Relaxed structures: RuAl

Hydrostatic pressure was applied to RuAl. The atoms and the lattice relaxed at each pressure.

RuAl (Pm-3m), at 3 GPa, relaxed in r2SCAN (VASP):
{"group": "Pm-3m", "cell": {"a": 2.969}, "sites": [["Al", "1a", 0, 0, 0], ["Ru", "1b", 0.5, 0.5, 0.5]]}

RuAl (Pm-3m), at 3 GPa, relaxed in PBE (GPAW):
{"group": "Pm-3m", "cell": {"a": 2.992}, "sites": [["Al", "1a", 0, 0, 0], ["Ru", "1b", 0.5, 0.5, 0.5]]}

RuAl (Pm-3m), at 3 GPa, relaxed in LAK (VASP):
{"group": "Pm-3m", "cell": {"a": 2.996}, "sites": [["Al", "1a", 0, 0, 0], ["Ru", "1b", 0.5, 0.5, 0.5]]}

RuAl (Pm-3m), at 6 GPa, relaxed in PBE (GPAW):
{"group": "Pm-3m", "cell": {"a": 2.979}, "sites": [["Al", "1a", 0, 0, 0], ["Ru", "1b", 0.5, 0.5, 0.5]]}

RuAl (Pm-3m), at 6 GPa, relaxed in LAK (VASP):
{"group": "Pm-3m", "cell": {"a": 2.983}, "sites": [["Al", "1a", 0, 0, 0], ["Ru", "1b", 0.5, 0.5, 0.5]]}

RuAl (Pm-3m), at 12 GPa, relaxed in r2SCAN (VASP):
{"group": "Pm-3m", "cell": {"a": 2.934}, "sites": [["Al", "1a", 0, 0, 0], ["Ru", "1b", 0.5, 0.5, 0.5]]}

RuAl (Pm-3m), at 12 GPa, relaxed in PBE (GPAW):
{"group": "Pm-3m", "cell": {"a": 2.954}, "sites": [["Al", "1a", 0, 0, 0], ["Ru", "1b", 0.5, 0.5, 0.5]]}

RuAl (Pm-3m), at 12 GPa, relaxed in LAK (VASP):
{"group": "Pm-3m", "cell": {"a": 2.958}, "sites": [["Al", "1a", 0, 0, 0], ["Ru", "1b", 0.5, 0.5, 0.5]]}
